Relaxed structures: Zr8Zn4InGa3

Biaxial strain was applied to Zr8Zn4InGa3 in the (010) plane. Positive strain is tensile. Indices refer to the conventional cell of the ordered crystal (Immm). On the tetragonal axes of the simpler crystal in which Ga and In aren't told apart, (010) is of the type {001}. The atoms and the rest of the lattice relaxed, so that the only stress is the imposed one.

Zr8Zn4InGa3 (Immm), relaxed in r2SCAN (VASP):
{"group": "Immm", "cell": {"a": 6.099, "b": 7.931, "c": 12.496}, "sites": [["Ga", "2a", 0, 0, 0], ["Ga", "4j", 0, 0.5, 0.2428], ["In", "2c", 0, 0, 0.5], ["Zn", "2b", 0, 0.5, 0.5], ["Zn", "2d", 0, 0.5, 0], ["Zn", "4i", 0, 0, 0.2584], ["Zr", "16o", 0.2474, 0.2404, 0.1269]]}

Zr8Zn4InGa3 (Immm), -1.5% biaxial strain in the (010) plane, relaxed in r2SCAN (VASP):
{"group": "Immm", "cell": {"a": 6.008, "b": 8.078, "c": 12.308}, "sites": [["Ga", "2c", 0, 0, 0.5], ["Ga", "4j", 0, 0.5, 0.2574], ["In", "2a", 0, 0, 0], ["Zn", "2b", 0, 0.5, 0.5], ["Zn", "2d", 0, 0.5, 0], ["Zn", "4i", 0, 0, 0.2423], ["Zr", "16o", 0.2478, 0.2403, 0.3734]]}

Zr8Zn4InGa3 (Immm), -1.5% biaxial strain in the (010) plane, relaxed in PBEsol (VASP):
{"group": "Immm", "cell": {"a": 5.966, "b": 8.062, "c": 12.055}, "sites": [["Ga", "2a", 0, 0, 0], ["Ga", "4j", 0, 0.5, 0.2426], ["In", "2c", 0, 0, 0.5], ["Zn", "2b", 0, 0.5, 0.5], ["Zn", "2d", 0, 0.5, 0], ["Zn", "4i", 0, 0, 0.2571], ["Zr", "16o", 0.2479, 0.2401, 0.1265]]}

Zr8Zn4InGa3 (Immm), -3% biaxial strain in the (010) plane, relaxed in r2SCAN (VASP):
{"group": "Immm", "cell": {"a": 5.916, "b": 8.235, "c": 12.121}, "sites": [["Ga", "2c", 0, 0, 0.5], ["Ga", "4j", 0, 0.5, 0.2581], ["In", "2a", 0, 0, 0], ["Zn", "2b", 0, 0.5, 0.5], ["Zn", "2d", 0, 0.5, 0], ["Zn", "4i", 0, 0, 0.2426], ["Zr", "16o", 0.2483, 0.2395, 0.3735]]}

Zr8Zn4InGa3 (Immm), -3% biaxial strain in the (010) plane, relaxed in PBEsol (VASP):
{"group": "Immm", "cell": {"a": 5.875, "b": 8.214, "c": 11.871}, "sites": [["Ga", "2a", 0, 0, 0], ["Ga", "4j", 0, 0.5, 0.2415], ["In", "2c", 0, 0, 0.5], ["Zn", "2b", 0, 0.5, 0.5], ["Zn", "2d", 0, 0.5, 0], ["Zn", "4i", 0, 0, 0.2571], ["Zr", "16o", 0.2483, 0.2392, 0.1264]]}

Zr8Zn4InGa3 (Immm), -4.5% biaxial strain in the (010) plane, relaxed in r2SCAN (VASP):
{"group": "Immm", "cell": {"a": 5.825, "b": 8.39, "c": 11.934}, "sites": [["Ga", "2c", 0, 0, 0.5], ["Ga", "4j", 0, 0.5, 0.2594], ["In", "2a", 0, 0, 0], ["Zn", "2b", 0, 0.5, 0.5], ["Zn", "2d", 0, 0.5, 0], ["Zn", "4i", 0, 0, 0.2426], ["Zr", "16o", 0.2487, 0.2382, 0.3737]]}

Zr8Zn4InGa3 (Immm), -4.5% biaxial strain in the (010) plane, relaxed in PBEsol (VASP):
{"group": "Immm", "cell": {"a": 5.784, "b": 8.383, "c": 11.688}, "sites": [["Ga", "2a", 0, 0, 0], ["Ga", "4j", 0, 0.5, 0.239], ["In", "2c", 0, 0, 0.5], ["Zn", "2b", 0, 0.5, 0.5], ["Zn", "2d", 0, 0.5, 0], ["Zn", "4i", 0, 0, 0.2582], ["Zr", "16o", 0.2488, 0.2365, 0.1263]]}

Zr8Zn4InGa3 (Immm), -4.5% biaxial strain in the (010) plane, other dimensions held, relaxed in r2SCAN (VASP):
{"group": "Immm", "cell": {"a": 5.825, "b": 7.931, "c": 11.934}, "sites": [["Ga", "2c", 0, 0, 0.5], ["Ga", "4j", 0, 0.5, 0.2577], ["In", "2a", 0, 0, 0], ["Zn", "2b", 0, 0.5, 0.5], ["Zn", "2d", 0, 0.5, 0], ["Zn", "4i", 0, 0, 0.2424], ["Zr", "16o", 0.2479, 0.24, 0.3735]]}

Zr8Zn4InGa3 (Immm), -4.5% biaxial strain in the (010) plane, other dimensions held, relaxed in PBEsol (VASP):
{"group": "Immm", "cell": {"a": 5.784, "b": 7.92, "c": 11.688}, "sites": [["Ga", "2a", 0, 0, 0], ["Ga", "4j", 0, 0.5, 0.242], ["In", "2c", 0, 0, 0.5], ["Zn", "2b", 0, 0.5, 0.5], ["Zn", "2d", 0, 0.5, 0], ["Zn", "4i", 0, 0, 0.2571], ["Zr", "16o", 0.2479, 0.2398, 0.1265]]}
